Trigonal TlInN2 from first principles

The starting structure is that of InN (P6_3mc), with 1/2 of the In replaced by Tl in one ordered arrangement.

Method
PBEsol: plane-wave DFT (GPAW), gave the structure
PBE0: hybrid DFT (VASP), at the PBEsol geometry
PET-MAD-S 1.6: machine-learned potential, relaxed for itself

Computing times, on virtual CPUs of a shared server
Method | k-points | One run
PBEsol (GPAW) | 8×8×2 | 4.4 min on 2 CPUs
PBE0 (VASP) | 4×4×1 | not given
PET-MAD-S 1.6 | n/a | under 1 s on 1 CPU
One run is the wall time to compute the 8-atom cell from scratch, at fixed geometry with those k-points, plus any analysis of its bands, orbitals and charges, which differs between methods.

Spin-orbit coupling is left out of the properties listed below, though the crystal holds Tl.

Structure
{"space_group": "P3m1 (No. 156)", "abc_angstrom": [3.593, 3.593, 11.665], "angles": [90, 90, 120], "sites": [["N", "1b", 0.3333, 0.6667, 0.5605], ["N", "1a", 0, 0, 0.8012], ["N", "1b", 0.3333, 0.6667, 0.061], ["N", "1a", 0, 0, 0.3196], ["In", "1b", 0.3333, 0.6667, 0.746], ["In", "1a", 0, 0, 0.5044], ["Tl", "1a", 0, 0, 0.9945], ["Tl", "1b", 0.3333, 0.6667, 0.2528]]}

Tl has 4 N at 2.22 to 2.26 Å; In has 4 N at 2.16 to 2.18 Å.

Properties
Property | Method and value
Band gap (eV) | PBEsol gives 0.00, PBE0 gives 0.82
Formation energy (eV/atom) | PBEsol gives 0.401, PET-MAD-S 1.6 gives 0.359
Volume per atom (Å³) | PBEsol gives 16.31, PET-MAD-S 1.6 gives 16.53
Bulk modulus (GPa) | PET-MAD-S 1.6 gives 117
Highest TO phonon at Γ (cm⁻¹) | PET-MAD-S 1.6 gives 563

It has no band gap in PBEsol. mBJ in the program VASP has no result, as it failed a test of convergence.

Stability
At 0 K, PBEsol in the program VASP finds no imaginary vibration at the zone centre. In PBEsol it is unstable against its elements.